Relaxed structures: Ga6PAs2Sb3

One point defect at a time was put into Ga6PAs2Sb3: Ga vacancy (site 4 of 6); Sb vacancy (site 2 of 3); P interstitial. The perfect cell has 24 atoms. Its lattice was held, and the atoms relaxed.

Ga6PAs2Sb3 (Pm), relaxed in PBE (VASP):
{"group": "Pm", "cell": {"a": 5.92, "b": 4.204, "c": 12.643, "beta": 90.03}, "sites": [["As", "1a", 0.7481, 0, 0.1751], ["As", "1b", 0.2513, 0.5, 0.6558], ["Ga", "1a", 0.0123, 0, 0.6502], ["Ga", "1a", 0.9788, 0, 0.343], ["Ga", "1a", 0.9811, 0, 0.0103], ["Ga", "1b", 0.4804, 0.5, 0.8199], ["Ga", "1b", 0.5144, 0.5, 0.1698], ["Ga", "1b", 0.5295, 0.5, 0.5071], ["P", "1a", 0.7525, 0, 0.5023], ["Sb", "1a", 0.7514, 0, 0.8259], ["Sb", "1b", 0.2491, 0.5, 0.0004], ["Sb", "1b", 0.2509, 0.5, 0.3403]]}

Ga6PAs2Sb3 (Pm), relaxed in r2SCAN (VASP):
{"group": "Pm", "cell": {"a": 5.843, "b": 4.152, "c": 12.477, "beta": 90.03}, "sites": [["As", "1a", 0.749, 0, 0.1748], ["As", "1b", 0.2509, 0.5, 0.6561], ["Ga", "1a", 0.0121, 0, 0.6506], ["Ga", "1a", 0.9792, 0, 0.3425], ["Ga", "1a", 0.9815, 0, 0.0098], ["Ga", "1b", 0.48, 0.5, 0.8203], ["Ga", "1b", 0.5162, 0.5, 0.1698], ["Ga", "1b", 0.5285, 0.5, 0.5073], ["P", "1a", 0.7524, 0, 0.5022], ["Sb", "1a", 0.7501, 0, 0.8258], ["Sb", "1b", 0.2487, 0.5, 0.0009], ["Sb", "1b", 0.2514, 0.5, 0.34]]}

A neutral Ga vacancy (site 4 of 6) in Ga6PAs2Sb3 (Pm), 24-atom cell, spin-polarized, relaxed in PBE (VASP):
23
Lattice="-5.9198 -4.2043 0.0017 5.9198 -4.2043 -0.0017 -0.0035 4.2043 12.6427" pbc="T T T"
Sb -1.499 -2.102 0.143
Sb -4.429 -4.213 2.249
Sb 1.491 -4.196 2.248
Ga 3.163 -2.102 2.267
Ga -2.814 -2.102 2.567
As 4.49 -2.102 4.41
Ga 0.052 -4.221 4.565
Ga 0.052 0.017 4.565
As -1.359 -2.102 4.703
Ga 2.725 -2.102 6.289
P 1.618 -4.228 6.399
P 1.618 0.024 6.399
Sb -1.834 -2.102 7.646
Ga 0.051 -4.08 8.176
Ga 0.051 -0.124 8.176
Sb 4.477 -2.102 8.36
Ga -3.195 -2.102 10.187
As 1.395 -0.07 10.363
As -4.524 0.07 10.365
Ga 2.896 -2.102 10.529
Sb -1.55 -2.102 12.457
Ga -5.812 0.009 12.532
Ga 0.107 -0.009 12.53

A neutral Sb vacancy (site 2 of 3) in Ga6PAs2Sb3 (Pm), 24-atom cell, spin-polarized, relaxed in PBE (VASP):
23
Lattice="-5.9198 -4.2043 0.0017 5.9198 -4.2043 -0.0017 -0.0035 4.2043 12.6427" pbc="T T T"
Sb -1.5 -6.228 0.154
Sb -1.5 -2.18 0.154
Sb 1.665 -4.204 2.187
Ga -3.221 -2.623 2.324
Ga 2.699 -1.581 2.322
As -1.488 -2.158 4.231
As 4.431 -2.046 4.23
Ga 0.031 -4.204 4.353
Ga -0.3 0 4.701
Ga -3.042 -2.08 6.203
Ga 2.878 -2.124 6.202
P 1.533 -4.204 6.263
P 1.538 0 6.259
Ga 0.195 -4.204 8.267
Sb -1.428 -2.104 8.345
Sb 4.492 -2.101 8.343
Ga 0.196 0 8.308
As -4.356 0 10.409
As 1.551 0 10.439
Ga -2.95 -2.125 10.543
Ga 2.97 -2.08 10.542
Ga -0.18 -4.204 12.176
Ga 0.194 0 12.556

A neutral P interstitial in Ga6PAs2Sb3 (Pm), 24-atom cell, spin-polarized, relaxed in PBE (VASP):
25
Lattice="-5.9198 -4.2043 0.0017 5.9198 -4.2043 -0.0017 -0.0035 4.2043 12.6427" pbc="T T T"
Sb -1.411 -2.111 0.048
Sb -1.62 -6.319 0.056
Ga 0.07 -4.294 0.098
Sb -4.513 -3.997 2.026
Ga -2.779 -1.997 2.299
Ga 2.887 -1.956 2.331
Sb 1.431 -4.17 2.356
Ga -0.198 0.406 4.159
As -1.349 -1.806 4.299
As 4.206 -1.845 4.432
Ga -0.164 -4.034 4.492
P 1.829 0.389 5.328
Ga -3.143 -1.782 5.986
P 1.362 -4.127 6.346
Ga 2.899 -2.328 6.535
P 1.928 -0.343 7.34
Ga 0.073 -4.375 8.345
Sb -1.803 -2.461 8.275
Sb -1.294 1.765 8.518
Ga 0.035 -0.482 8.726
As -4.456 -0.039 10.402
Ga -3.193 -2.223 10.546
Ga 2.94 -2.216 10.574
As 1.459 -0.2 10.727
Ga 0.056 -4.143 12.406

A neutral P interstitial in Ga6PAs2Sb3 (Pm), 24-atom cell, spin-polarized, relaxed in r2SCAN (VASP):
25
Lattice="-5.8429 -4.1518 0.0016 5.8429 -4.1518 -0.0016 -0.0033 4.1518 12.4765" pbc="T T T"
Sb -1.6 -6.237 0.049
Sb -1.388 -2.082 0.04
Ga 0.063 -4.237 0.112
Sb -4.445 -3.953 1.974
Sb 1.42 -4.118 2.33
Ga -2.748 -1.974 2.261
Ga 2.851 -1.936 2.294
Ga -0.197 0.379 4.065
As -1.331 -1.798 4.236
Ga -0.159 -3.993 4.43
As 4.166 -1.831 4.354
P 1.748 0.419 5.306
Ga -3.065 -1.76 5.934
P 1.357 -4.083 6.253
Ga 2.874 -2.303 6.418
P 1.87 -0.376 7.254
Ga 0.087 -4.313 8.228
Sb -1.763 -2.416 8.196
Sb -1.273 1.754 8.392
Ga 0.027 -0.466 8.651
As -4.397 -0.029 10.258
Ga -3.169 -2.189 10.417
Ga 2.903 -2.179 10.429
As 1.439 -0.195 10.612
Ga 0.045 -4.086 12.226
